Crystal record: HfZrSnC (P-6m2)

This crystal was modelled from ScZrSnC (P-6m2) by replacing Sc by Hf.

How was it computed?
r2SCAN: meta-GGA DFT, gave the structure
HSE06: hybrid DFT, relaxed for itself

Computing times, on virtual CPUs of a shared AMD EPYC server
Method | k-points | One run
r2SCAN | 13×13×3 | 74 s on 1 CPU
r2SCAN+SOC | 13×13×3 | 86 s on 2 CPUs
HSE06 | 11×11×3 | 49 s on 8 CPUs
One run is the wall time to compute the 8-atom cell from scratch, at fixed geometry with those k-points, plus any analysis of its bands, orbitals and charges, which differs between methods.

The formation energy's elemental references include diamond-cubic C. The resistivity is only the part that phonons cause in a perfect, ordered crystal, by the Boltzmann equation with harmonic phonons and no thermal expansion. In tests, half of 74 compounds measured 1.1 to 2 times r2SCAN's value, or 1.2 to 2.1 times PBEsol's, in part from their defects. A quarter measured more, carbides often several times as much, and a few about a third less than was computed. Spin-orbit coupling is left out, and can matter with Hf: in tests with Ta, W, Re, Ir and Pt, leaving it out put the resistivity 4 to 36% low. The mean over directions is the inverse of the mean conductivity, and is near a polycrystal's value. HSE06 tends to make a metal's bands too wide and its moments too large, so a GGA is often nearer to measurement.

What does the calculation predict?
Property | r2SCAN | HSE06
Formation energy (eV/atom) | −0.890 | −0.898
Volume per atom (Å³) | 17.70 | 17.59
Resistivity from phonons at 300 K (mean over directions), in μΩ cm | 18.9 | n/a

It has no band gap in r2SCAN, and the states at the Fermi level are mainly Zr d and Hf d. It has none in HSE06 either.

What is known of its stability?
At 0 K, r2SCAN finds no imaginary vibration in a supercell of 256 atoms.

Where are the atoms?
The crystal is hexagonal (P-6m2). Its primitive cell in fractional coordinates:
a, b, c = 3.356, 3.356, 14.52 Å; α, β, γ = 90°, 90°, 120°
C 0.6667 0.3333 0.255
C 0.6667 0.3333 0.745
Hf 0 0 0.3366
Hf 0 0 0.6634
Zr 0.3333 0.6667 0.1664
Zr 0.3333 0.6667 0.8336
Sn 0 0 0
Sn 0.3333 0.6667 0.5